Relaxed structures: Bi2InSbTe6

In Bi2InSbTe6, every Te atom was replaced by S or Se. Each began in the structure of Bi2InSbTe6, and the atoms and the lattice relaxed within its symmetry.

Bi2InSbTe6 (R3m), relaxed in PBE+D3(BJ) (Quantum ESPRESSO):
{"group": "R3m", "cell": {"a": 4.327, "c": 59.225}, "sites": [["Bi", "3a", 0, 0, 0.1985], ["Bi", "3a", 0, 0, 0.3009], ["In", "3a", 0, 0, 0.7985], ["Sb", "3a", 0, 0, 0.7015], ["Te", "3a", 0, 0, 0.0018], ["Te", "3a", 0, 0, 0.1064], ["Te", "3a", 0, 0, 0.3965], ["Te", "3a", 0, 0, 0.497], ["Te", "3a", 0, 0, 0.6041], ["Te", "3a", 0, 0, 0.8949]]}
